Relaxed structures: CuBC4N4

In CuBC4N4, one Cu atom in 4 was replaced by Te or Pt. All runs used one cell of 40 atoms, in which the atoms and the lattice relaxed.

CuBC4N4 (P-43m), relaxed in PBEsol:
{"group": "P-43m", "cell": {"a": 5.37}, "sites": [["B", "1b", 0.5, 0.5, 0.5], ["C", "4e", 0.33, 0.33, 0.67], ["Cu", "1a", 0, 0, 0], ["N", "4e", 0.2054, 0.2054, 0.7946]]}

Te substituting for Cu in CuBC4N4 (P-43m), 1 in 4, spin-polarized, relaxed in PBEsol:
40
Lattice="5.6359 5.6406 5.649 -5.3758 5.3011 -5.5696 -5.5456 -5.5612 5.4793" pbc="T T T"
Te -5.27 5.385 -4.615
C -3.68 3.631 -2.048
N -4.244 4.279 -1.265
Cu -5.474 -0.099 0.025
Cu 0.159 5.453 0.111
N -4.285 0.996 1.064
N -6.327 4.338 1.109
N -0.982 4.297 1.138
N -4.233 6.438 1.112
N -1.206 9.448 1.329
N -9.344 1.311 1.418
C -3.491 1.62 1.639
C -1.648 3.521 1.687
C -3.659 7.01 1.942
C -6.885 3.773 1.953
C -1.879 8.782 2
C -8.657 2 2.051
B -2.565 2.546 2.536
B -2.787 7.881 2.928
B -7.743 2.913 2.953
C -3.565 3.414 3.4
C -1.658 1.693 3.519
C -3.891 -2.085 3.765
C -6.897 1.926 3.848
C -1.815 7.035 3.847
C 2.194 4.023 3.937
N -4.364 4.01 3.995
N -1.012 1.125 4.3
N -4.417 -1.317 4.459
N -6.374 1.116 4.492
N -1.048 6.51 4.542
N 1.387 4.552 4.579
Cu 0.095 0.089 5.474
N -4.29 1.083 6.628
N -0.995 4.398 6.696
C -3.666 1.878 7.2
C -1.77 3.728 7.243
B -2.739 2.806 8.094
C -1.858 1.812 8.951
N -1.243 1.021 9.537

Te substituting for Cu in CuBC4N4 (P-43m), 1 in 4, spin-polarized, relaxed in r2SCAN:
40
Lattice="5.6727 5.7025 5.7196 -5.4021 5.2924 -5.5813 -5.5194 -5.5642 5.4277" pbc="T T T"
C -3.672 3.6 -2.035
N -4.215 4.274 -1.27
N -6.692 0.902 -1.161
Cu -5.245 5.425 -0.098
Cu -5.472 -0.063 0
Cu 0.188 5.475 0.153
Te 0.141 0.144 0.944
N -6.633 -1.244 1.018
N -4.267 1.027 1.06
N -6.31 4.344 1.101
N -4.195 6.483 1.127
N -0.978 4.32 1.197
N -1.195 9.495 1.279
C -3.484 1.639 1.648
C -1.657 3.557 1.733
C -6.864 3.781 1.938
C -3.629 7.062 1.948
C -1.851 8.846 1.97
B -2.58 2.57 2.569
B -7.725 2.93 2.945
C -3.608 3.412 3.427
C -1.663 1.727 3.557
C -3.863 -2.068 3.708
C -6.882 1.934 3.836
C -1.775 7.112 3.85
N -4.433 3.963 4.015
C 2.223 4.07 3.989
N -0.991 1.174 4.316
N -4.371 -1.313 4.417
N -6.357 1.128 4.47
N 1.428 4.617 4.617
N -4.233 1.127 6.625
N -3.938 -3.945 6.992
C -3.619 1.914 7.204
C -1.72 3.769 7.265
C -3.252 -3.27 7.625
B -2.685 2.83 8.109
B 2.651 2.657 8.501
C -1.799 1.823 8.945
N -1.186 1.025 9.508

Pt substituting for Cu in CuBC4N4 (P-43m), 1 in 4, spin-polarized, relaxed in PBEsol:
{"group": "I-42m", "cell": {"a": 11.079, "c": 10.165}, "sites": [["B", "8i", 0.2466, 0.2466, 0.7516], ["C", "8i", 0.1608, 0.1608, 0.6705], ["C", "8i", 0.1765, 0.1765, 0.151], ["C", "16j", 0.1659, 0.3339, 0.3381], ["Cu", "2b", 0, 0, 0.5], ["Cu", "4c", 0, 0.5, 0], ["N", "8i", 0.0991, 0.0991, 0.6076], ["N", "8i", 0.1195, 0.1195, 0.0778], ["N", "16j", 0.1016, 0.3969, 0.3965], ["Pt", "2a", 0, 0, 0]]}

Pt substituting for Cu in CuBC4N4 (P-43m), 1 in 4, spin-polarized, relaxed in r2SCAN:
{"group": "I-42m", "cell": {"a": 11.139, "c": 10.133}, "sites": [["B", "8i", 0.2468, 0.2468, 0.7512], ["C", "8i", 0.1607, 0.1607, 0.6712], ["C", "8i", 0.1777, 0.1777, 0.148], ["C", "16j", 0.1653, 0.333, 0.3377], ["Cu", "2b", 0, 0, 0.5], ["Cu", "4c", 0, 0.5, 0], ["N", "8i", 0.0994, 0.0994, 0.6092], ["N", "8i", 0.1235, 0.1235, 0.0713], ["N", "16j", 0.1018, 0.3955, 0.3955], ["Pt", "2a", 0, 0, 0]]}

Pt substituting for Cu in CuBC4N4 (P-43m), 1 in 4, spin-polarized, relaxed in HSE06:
{"group": "I-42m", "cell": {"a": 11.193, "c": 10.322}, "sites": [["B", "8i", 0.2474, 0.2474, 0.75], ["C", "8i", 0.162, 0.162, 0.6704], ["C", "8i", 0.1768, 0.1768, 0.1498], ["C", "16j", 0.166, 0.3323, 0.3357], ["Cu", "2b", 0, 0, 0.5], ["Cu", "4c", 0, 0.5, 0], ["N", "8i", 0.1012, 0.1012, 0.6099], ["N", "8i", 0.1225, 0.1225, 0.0762], ["N", "16j", 0.1037, 0.3933, 0.3941], ["Pt", "2a", 0, 0, 0]]}
